Computed properties of CaGa2Si2 (P-3m1)

This crystal was derived from LaGa2Si2 (P-3m1) by replacing La by Ca.

Method
The geometry is from r2SCAN (our DFT code, 500 eV cutoff) under symmetry constraints. Values from the hybrid HSE06 (our DFT code) follow a separate relaxation.

Computing times, on virtual CPUs of a shared AMD EPYC server
Method | k-points | One run
r2SCAN (our DFT code) | 10×10×6 | 40 s on 1 CPU
r2SCAN+rVV10 (our DFT code) | 10×10×6 | 27 s on 1 CPU
MS-B86bl (VASP) | 10×10×6 | not given
HSE06 (our DFT code) | 8×8×5 | 60 s on 2 CPUs
HSEsol+SOC (our DFT code) | 8×8×5 | 2.2 min on 8 CPUs
One run is the wall time to compute the 5-atom cell from scratch, at fixed geometry with those k-points, plus any analysis of its bands, orbitals and charges, which differs between methods.

The plasma energy is the unscreened one, from the bands' slopes on the Fermi surface, which was sampled on a fine grid of its own, and not on the k-mesh. It is not the plasmon's energy, which is shifted by transitions between bands. Among metals that have been measured, Drude fits to optical data mostly come within 10% of such values for simple and noble metals. They are up to about 40% lower for transition metals and their compounds, and lower still for strongly correlated ones. The mean over directions is a root mean square. The product ρλ of resistivity and mean free path follows from the Fermi surface alone, which was sampled on a fine grid of its own, and not on the k-mesh. It assumes one mean free path λ for all electrons, and gives neither ρ nor λ by itself. The smaller it is, the less resistivity a thin film's or wire's surfaces add. As a guide to real films it is rough: among metals that have been measured, fits to resistivity against thickness match it for some, and are larger for most, at times tenfold. The mean over directions is a harmonic one. HSE06 tends to make a metal's bands too wide and its moments too large, so a GGA is often nearer to measurement.

Structure
Trigonal, P-3m1 (No. 164), with a = 4.120 Å, c = 7.113 Å
Si 2d (2/3, 1/3, 0.268)
Ga 2d (1/3, 2/3, 0.358)
Ca 1a (0, 0, 0)

Properties
Property | Method and value
Formation energy (eV/atom) | r2SCAN gives −0.266, HSE06 gives −0.230
Volume per atom (Å³) | r2SCAN gives 20.91, HSE06 gives 21.10
Drude plasma energy (mean over directions), in eV | r2SCAN gives 2.79
Resistivity times mean free path, ρλ (mean over directions), in 10⁻¹⁶ Ω m² | r2SCAN gives 41.0

It has no band gap in r2SCAN. It has none in HSE06 or HSEsol+SOC either. PBEsol in our DFT code disagrees on the resistivity times mean free path, ρλ (mean over directions), giving 29.5 × 10⁻¹⁶ Ω m².

Stability
At 0 K, PBEsol in our DFT code finds an imaginary vibration in a supercell of 160 atoms, which may only come from too few k-points, though HSE06 finds no imaginary vibration at the zone centre.